Crystal record: Gd3FeTl10 (Pmmm)

The starting structure is that of Nd3NiGa10 (Pmmm), with Nd replaced by Gd, Ni replaced by Fe, and Ga replaced by Tl.

Method
VASP relaxed the atoms and the lattice in PBE+U, with PBE PAW potentials (Fe_pv, Gd, Tl_d), a 520 eV cutoff, Gaussian smearing of 0.1 eV, U = 6 eV on Gd f and 5×8×1 k-points along the computed cell's own vectors. The spins are collinear and spin–orbit coupling is left out, so no moment has an orbital part. An atom's moment is the part within a sphere round it, so the atoms' moments needn't add up to the cell's. In a test, such moments on V to Ni lay typically 0.2 to 0.4 μB from measured ordered moments. In a test, a search of spin orders like the one below ended with antiparallel spins for three in four known antiferromagnets, and with parallel ones for seven in eight ferromagnets.

Computing times, on virtual CPUs of a shared Intel Xeon server
Method | k-points | Work | Runs | Total CPU time
PBE+U (VASP) | 5×8×1 | 1 cell of 14 atoms, relaxed | 8 | 130 h
A total includes any relaxation, mostly from another method's geometry, and further runs for band edges, spin states, other properties or references, whose cells and meshes can differ.

A machine-learned potential finds that the relaxed structure, once disturbed, distorts and gains about 55 meV per atom or more. The atoms moved far, or the cell changed much in shape, as it relaxed. So its bonds may not be those of the starting structure. The PBE+U formation energy is against the pure elements, each relaxed by the same method, and has no fitted corrections. In a test on known compounds, such values lay typically 0.05 eV per atom from measured enthalpies, and over 0.18 in one case of ten.

Results
Net spin moment of the 14-atom cell: PBE+U gives 20.18 μB
Formation energy: PBE+U gives 0.065 eV/atom
Volume: PBE+U gives 27.85 Å³ per atom

In PBE+U the state given has antiparallel spins that don't cancel, and no gap or one of under 0.1 eV. Its spins started with sizes of 3 μB on Fe and 7 μB on Gd. The crystal was first relaxed from a start with the spin of Gd opposed to those of the 3d metals, and one other pattern of signs was then tried at that geometry. The first state is the one given. The other had parallel spins, with a net moment of 25.48 μB for this cell, and lay 10 meV per atom of Fe or Gd above it. An order that wasn't tried may lie lower. The relaxation kept the symmetry of the atoms and their starting spins. Any distortions of under 0.02 Å were then averaged out.

As the formation energy is positive, the crystal is unstable against its elements in this method.

Structure
The crystal is orthorhombic, Pmmm (No. 47), with a = 3.436 Å, b = 5.508 Å, c = 20.603 Å. These and the sites are of the conventional cell, and the computed one has 14 atoms.

Element | Site | Position | Spin moment in PBE+U (μB)
Fe | 1a | 0, 0, 0 | −2.92
Gd | 1g | 0, 1/2, 1/2 | 7.02
Gd | 2q | 0, 0, 0.2744 | 7.09
Tl | 2t | 1/2, 1/2, 0.2105 | 0.01
Tl | 2t | 1/2, 1/2, 0.3579 | 0.00
Tl | 2s | 1/2, 0, 0.4256 | 0.00
Tl | 2s | 1/2, 0, 0.1179 | 0.03
Tl | 2r | 0, 1/2, 0.0729 | 0.02